Monoclinic P2TaNbO8 from first principles

This crystal was modelled from SbTaO4 (Pmn21; itself made from MnO2 by substitution) by replacing Sb by Bi, then replacing 50% of the Ta by Nb in an ordered pattern, then replacing Bi by P.

How was it computed?
We optimised the atoms and lattice with plane-wave PBEsol in GPAW, keeping the symmetry. We then ran the hybrid HSE06@PBE (GPAW) and revTPSS (VASP) on the result.

Computing times, on virtual CPUs of a shared server
Method | k-points | One run
PBEsol (GPAW) | 9×3×7 | 2.9 min on 6 CPUs
revTPSS (VASP) | 9×3×7 | not given
HSE06@PBE (GPAW) | 5×2×4 | 6.5 min on 4 CPUs
One run is the wall time to compute the 12-atom cell from scratch, at fixed geometry with those k-points, plus any analysis of its bands, orbitals and charges, which differs between methods.

A machine-learned potential finds that this structure, once disturbed, distorts and gains at least 79 meV per atom. The formation energy's elemental references include orthorhombic P.

What does the calculation predict?
Band gap (eV): PBEsol gives 1.66, HSE06@PBE gives 3.14, revTPSS gives 1.80
Formation energy (eV/atom): PBEsol gives −2.023
Volume per atom (Å³): PBEsol gives 13.02

In PBEsol the gap is indirect; the conduction edge is mainly Nb d and Ta d. Local-orbital PBE in the program CP2K disagrees on the volume per atom, giving 14.25 Å³. The machine-learned potential SevenNet-0 has no result, as it relaxes the crystal to another structure.

Where are the atoms?
data_P2TaNbO8
_symmetry_space_group_name_H-M 'Pm'
_symmetry_Int_Tables_number 6
_cell_length_a 4.736
_cell_length_b 3.074
_cell_length_c 10.73
_cell_angle_alpha 90
_cell_angle_beta 90.98
_cell_angle_gamma 90
loop_
_atom_site_label
_atom_site_fract_x
_atom_site_fract_y
_atom_site_fract_z
O1 0.6559 0.5 0.0338
O2 0.4027 0 0.5564
O3 0.1546 0 0.9682
O4 0.9146 0.5 0.4468
O5 0.2356 0.5 0.18
O6 0.6691 0 0.2695
O7 0.1486 0.5 0.7346
O8 0.724 0 0.8232
P1 0.1106 0 0.6067
P2 0.6252 0.5 0.3852
Nb1 0.9275 0.5 0.879
Ta1 0.4316 0 0.1166